Relaxed structures: FeNi2

Films of FeNi2 with (001) faces were cut to different thicknesses. Each has the bulk's composition, and bare surfaces. Indices refer to the conventional cell of the ordered crystal (P2/m). On the cubic axes of the simpler crystal in which Fe and Ni aren't told apart, (001) is of the type {111}. The in-plane lattice was held at the bulk's, and all atoms relaxed.

The (001) surface of FeNi2 (P2/m), 6.0 Å film, spin-polarized, relaxed in PBEsol (Quantum ESPRESSO):
6
Lattice="4.2902 0 0 0 2.4681 0 0 0 17.0421" pbc="T T F"
Fe 0.641 1.234 6.504
Ni 2.775 0 6.56
Ni 4.22 0 8.521
Ni 2.075 1.234 8.521
Ni 1.375 0 10.482
Fe 3.509 1.234 10.538

The (001) surface of FeNi2 (P2/m), 12.1 Å film, spin-polarized, relaxed in PBEsol (Quantum ESPRESSO):
12
Lattice="4.2902 0 0 0 2.4681 0 0 0 23.0857" pbc="T T F"
Fe 0.647 1.234 6.498
Ni 2.78 0 6.558
Ni 4.224 0 8.521
Ni 2.068 1.234 8.506
Ni 1.317 0 10.527
Fe 3.452 1.234 10.544
Fe 0.627 1.234 12.541
Ni 2.762 0 12.559
Ni 4.145 0 14.565
Ni 2.011 1.234 14.579
Ni 1.299 0 16.528
Fe 3.431 1.234 16.588

The (001) surface of FeNi2 (P2/m), 18.1 Å film, spin-polarized, relaxed in PBEsol (Quantum ESPRESSO):
18
Lattice="4.2902 0 0 0 2.4681 0 0 0 29.1292" pbc="T T F"
Fe 0.627 1.234 6.489
Ni 2.759 0 6.553
Ni 4.21 0 8.514
Ni 2.053 1.234 8.502
Ni 1.301 0 10.523
Fe 3.435 1.234 10.535
Fe 0.627 1.234 12.542
Ni 2.763 0 12.552
Ni 4.149 0 14.565
Ni 2.004 1.234 14.565
Ni 1.245 0 16.577
Fe 3.382 1.234 16.587
Ni 2.707 0 18.607
Fe 0.573 1.234 18.594
Ni 4.089 0 20.615
Ni 1.956 1.234 20.628
Ni 1.249 0 22.576
Fe 3.381 1.234 22.64
